Relaxed structures: HfS2

In HfS2, one S atom in 18 was replaced by Si, Se or Bi. All runs used one cell of 27 atoms, in which the atoms and the lattice relaxed.

HfS2 (P-3m1), relaxed in r2SCAN+D3(BJ) (our DFT code):
{"group": "P-3m1", "cell": {"a": 3.633, "c": 5.911}, "sites": [["Hf", "1a", 0, 0, 0], ["S", "2d", "1/3", "2/3", 0.2426]]}

HfS2 (P-3m1), relaxed in rVV10 (our DFT code):
{"group": "P-3m1", "cell": {"a": 3.671, "c": 5.882}, "sites": [["Hf", "1a", 0, 0, 0], ["S", "2d", "1/3", "2/3", 0.7531]]}

HfS2 (P-3m1), relaxed in vdW-DF2 (VASP):
{"group": "P-3m1", "cell": {"a": 3.738, "c": 6.072}, "sites": [["Hf", "1a", 0, 0, 0], ["S", "2d", "1/3", "2/3", 0.2378]]}

HfS2 (P-3m1), relaxed in r2SCAN+D3(BJ)-ATM (our DFT code):
{"group": "P-3m1", "cell": {"a": 3.637, "c": 5.954}, "sites": [["Hf", "1a", 0, 0, 0], ["S", "2d", "1/3", "2/3", 0.2408]]}

HfS2 (P-3m1), relaxed in HSE06+D3(BJ) (VASP):
{"group": "P-3m1", "cell": {"a": 3.578, "c": 5.662}, "sites": [["Hf", "1a", 0, 0, 0], ["S", "2d", "1/3", "2/3", 0.2543]]}

Si substituting for S in HfS2 (P-3m1), 1 in 18, spin-polarized, relaxed in r2SCAN+D3(BJ) (our DFT code):
{"group": "R3m", "cell": {"a": 10.901, "c": 17.439}, "sites": [["Hf", "9b", 0.1086, 0.5543, 0.5531], ["Hf", "9b", 0.1102, 0.5551, 0.8899], ["Hf", "9b", 0.111, 0.2219, 0.5552], ["S", "3a", 0, 0, 0.3045], ["S", "3a", 0, 0, 0.6373], ["S", "9b", 0.2188, 0.1094, 0.1386], ["S", "9b", 0.222, 0.444, 0.1399], ["S", "9b", 0.222, 0.111, 0.8065], ["S", "18c", 0.0006, 0.3336, 0.6372], ["Si", "3a", 0, 0, 0.9855]]}

Si substituting for S in HfS2 (P-3m1), 1 in 18, spin-polarized, relaxed in rVV10 (our DFT code) (doubtful):
{"group": "R3m", "cell": {"a": 11.009, "c": 17.308}, "sites": [["Hf", "9b", 0.1094, 0.5547, 0.5534], ["Hf", "9b", 0.1101, 0.555, 0.89], ["Hf", "9b", 0.1109, 0.2218, 0.5552], ["S", "3a", 0, 0, 0.306], ["S", "3a", 0, 0, 0.639], ["S", "9b", 0.2186, 0.1093, 0.1363], ["S", "9b", 0.2219, 0.4439, 0.1381], ["S", "9b", 0.2222, 0.4444, 0.4716], ["S", "18c", 0.0005, 0.3336, 0.6389], ["Si", "3a", 0, 0, 0.9878]]}

Si substituting for S in HfS2 (P-3m1), 1 in 18, spin-polarized, relaxed in vdW-DF2 (VASP) (doubtful):
{"group": "R3m", "cell": {"a": 11.232, "c": 17.917}, "sites": [["Hf", "9b", 0.1087, 0.5543, 0.5538], ["Hf", "9b", 0.1101, 0.555, 0.8896], ["Hf", "9b", 0.1108, 0.2217, 0.5551], ["S", "3a", 0, 0, 0.3023], ["S", "3a", 0, 0, 0.6355], ["S", "9b", 0.2196, 0.1098, 0.1401], ["S", "9b", 0.2215, 0.1108, 0.8088], ["S", "9b", 0.2221, 0.4442, 0.1413], ["S", "18c", 0.0009, 0.3339, 0.3022], ["Si", "3a", 0, 0, 0.9831]]}

Si substituting for S in HfS2 (P-3m1), 1 in 18, spin-polarized, relaxed in r2SCAN+D3(BJ)-ATM (our DFT code):
{"group": "R3m", "cell": {"a": 10.916, "c": 17.545}, "sites": [["Hf", "9b", 0.1084, 0.5542, 0.5531], ["Hf", "9b", 0.1102, 0.5551, 0.8899], ["Hf", "9b", 0.1109, 0.2219, 0.5552], ["S", "3a", 0, 0, 0.304], ["S", "3a", 0, 0, 0.6368], ["S", "9b", 0.2189, 0.1094, 0.1391], ["S", "9b", 0.2219, 0.111, 0.8071], ["S", "9b", 0.222, 0.444, 0.1404], ["S", "18c", 0.0005, 0.3335, 0.6367], ["Si", "3a", 0, 0, 0.9847]]}

Se substituting for S in HfS2 (P-3m1), 1 in 18, relaxed in r2SCAN+D3(BJ) (our DFT code):
{"group": "R3m", "cell": {"a": 10.917, "c": 17.816}, "sites": [["Hf", "9b", 0.1092, 0.5546, 0.5547], ["Hf", "9b", 0.1108, 0.5554, 0.8891], ["Hf", "9b", 0.111, 0.222, 0.5549], ["S", "3a", 0, 0, 0.3025], ["S", "3a", 0, 0, 0.6354], ["S", "9b", 0.2214, 0.1107, 0.8084], ["S", "9b", 0.2215, 0.1108, 0.1418], ["S", "9b", 0.2221, 0.4443, 0.1413], ["S", "18c", 0.0008, 0.3339, 0.3022], ["Se", "3a", 0, 0, 0.9785]]}

Se substituting for S in HfS2 (P-3m1), 1 in 18, relaxed in rVV10 (our DFT code):
{"group": "R3m", "cell": {"a": 11.034, "c": 17.742}, "sites": [["Hf", "9b", 0.1092, 0.5546, 0.5542], ["Hf", "9b", 0.1107, 0.5553, 0.8894], ["Hf", "9b", 0.111, 0.2219, 0.5549], ["S", "3a", 0, 0, 0.3041], ["S", "3a", 0, 0, 0.6367], ["S", "9b", 0.2212, 0.1106, 0.1405], ["S", "9b", 0.2214, 0.1107, 0.8068], ["S", "9b", 0.2221, 0.4441, 0.1399], ["S", "18c", 0, 0.3327, 0.6369], ["Se", "3a", 0, 0, 0.9803]]}

Se substituting for S in HfS2 (P-3m1), 1 in 18, relaxed in vdW-DF2 (VASP):
{"group": "R3m", "cell": {"a": 11.236, "c": 18.322}, "sites": [["Hf", "9b", 0.109, 0.5545, 0.5544], ["Hf", "9b", 0.1106, 0.5553, 0.8892], ["Hf", "9b", 0.1109, 0.2219, 0.5549], ["S", "3a", 0, 0, 0.3008], ["S", "3a", 0, 0, 0.6336], ["S", "9b", 0.2212, 0.1106, 0.8101], ["S", "9b", 0.2214, 0.1107, 0.1435], ["S", "9b", 0.2221, 0.4443, 0.1429], ["S", "18c", 0.001, 0.334, 0.3005], ["Se", "3a", 0, 0, 0.9777]]}

Se substituting for S in HfS2 (P-3m1), 1 in 18, relaxed in r2SCAN+D3(BJ)-ATM (our DFT code):
{"group": "R3m", "cell": {"a": 10.93, "c": 17.95}, "sites": [["Hf", "9b", 0.1092, 0.5546, 0.5547], ["Hf", "9b", 0.1108, 0.5554, 0.889], ["Hf", "9b", 0.111, 0.222, 0.5549], ["S", "3a", 0, 0, 0.3018], ["S", "3a", 0, 0, 0.6348], ["S", "9b", 0.2213, 0.1106, 0.8091], ["S", "9b", 0.2216, 0.1108, 0.1423], ["S", "9b", 0.2221, 0.4443, 0.1419], ["S", "18c", 0.0009, 0.3339, 0.3016], ["Se", "3a", 0, 0, 0.978]]}

Se substituting for S in HfS2 (P-3m1), 1 in 18, relaxed in HSE06+D3(BJ) (VASP):
{"group": "R3m", "cell": {"a": 10.752, "c": 17.066}, "sites": [["Hf", "9b", 0.1092, 0.5546, 0.5543], ["Hf", "9b", 0.1107, 0.5554, 0.8893], ["Hf", "9b", 0.111, 0.222, 0.555], ["S", "3a", 0, 0, 0.3066], ["S", "3a", 0, 0, 0.6393], ["S", "9b", 0.2213, 0.1106, 0.1379], ["S", "9b", 0.2218, 0.1109, 0.8043], ["S", "9b", 0.222, 0.4441, 0.1375], ["S", "18c", 0, 0.3329, 0.6395], ["Se", "3a", 0, 0, 0.982]]}

Bi substituting for S in HfS2 (P-3m1), 1 in 18, relaxed in r2SCAN+D3(BJ) (our DFT code):
{"group": "R3m", "cell": {"a": 10.891, "c": 18.24}, "sites": [["Bi", "3a", 0, 0, 0.998], ["Hf", "9b", 0.1065, 0.5532, 0.5474], ["Hf", "9b", 0.11, 0.555, 0.8928], ["Hf", "9b", 0.1106, 0.2211, 0.5542], ["S", "3a", 0, 0, 0.304], ["S", "3a", 0, 0, 0.6332], ["S", "9b", 0.2154, 0.1077, 0.1442], ["S", "9b", 0.2208, 0.4416, 0.1429], ["S", "9b", 0.2216, 0.4432, 0.4731], ["S", "18c", 0.0048, 0.336, 0.6335]]}

Bi substituting for S in HfS2 (P-3m1), 1 in 18, relaxed in rVV10 (our DFT code):
{"group": "R3m", "cell": {"a": 11.006, "c": 18.159}, "sites": [["Bi", "3a", 0, 0, 0.9996], ["Hf", "9b", 0.106, 0.553, 0.546], ["Hf", "9b", 0.1097, 0.5548, 0.8939], ["Hf", "9b", 0.1104, 0.2208, 0.5543], ["S", "3a", 0, 0, 0.3062], ["S", "3a", 0, 0, 0.6347], ["S", "9b", 0.2145, 0.1072, 0.1431], ["S", "9b", 0.2206, 0.4412, 0.1417], ["S", "9b", 0.2214, 0.4428, 0.4712], ["S", "18c", 0.0057, 0.3367, 0.6349]]}

Bi substituting for S in HfS2 (P-3m1), 1 in 18, relaxed in vdW-DF2 (VASP):
{"group": "R3m", "cell": {"a": 11.23, "c": 18.878}, "sites": [["Bi", "3a", 0, 0, 0.9973], ["Hf", "9b", 0.1065, 0.5532, 0.5471], ["Hf", "9b", 0.1096, 0.5548, 0.893], ["Hf", "9b", 0.1104, 0.2207, 0.554], ["S", "3a", 0, 0, 0.3017], ["S", "3a", 0, 0, 0.6308], ["S", "9b", 0.2161, 0.108, 0.1467], ["S", "9b", 0.221, 0.4421, 0.1448], ["S", "9b", 0.2219, 0.4439, 0.4756], ["S", "18c", 0.004, 0.3348, 0.6311]]}

Bi substituting for S in HfS2 (P-3m1), 1 in 18, relaxed in r2SCAN+D3(BJ)-ATM (our DFT code):
{"group": "R3m", "cell": {"a": 10.905, "c": 18.392}, "sites": [["Bi", "3a", 0, 0, 0.9977], ["Hf", "9b", 0.1066, 0.5533, 0.5478], ["Hf", "9b", 0.11, 0.555, 0.8924], ["Hf", "9b", 0.1106, 0.2211, 0.5542], ["S", "3a", 0, 0, 0.303], ["S", "3a", 0, 0, 0.6325], ["S", "9b", 0.2158, 0.1079, 0.1448], ["S", "9b", 0.2209, 0.4417, 0.1435], ["S", "9b", 0.2217, 0.4434, 0.474], ["S", "18c", 0.0045, 0.3357, 0.6328]]}

Bi substituting for S in HfS2 (P-3m1), 1 in 18, relaxed in HSE06+D3(BJ) (VASP):
{"group": "R3m", "cell": {"a": 10.721, "c": 17.425}, "sites": [["Bi", "3a", 0, 0, 0.0008], ["Hf", "9b", 0.1071, 0.5536, 0.547], ["Hf", "9b", 0.11, 0.555, 0.8934], ["Hf", "9b", 0.1107, 0.2214, 0.5542], ["S", "3a", 0, 0, 0.3087], ["S", "3a", 0, 0, 0.6372], ["S", "9b", 0.2153, 0.1077, 0.1403], ["S", "9b", 0.2205, 0.441, 0.139], ["S", "9b", 0.2209, 0.4418, 0.4684], ["S", "18c", 0.0052, 0.3368, 0.6377]]}
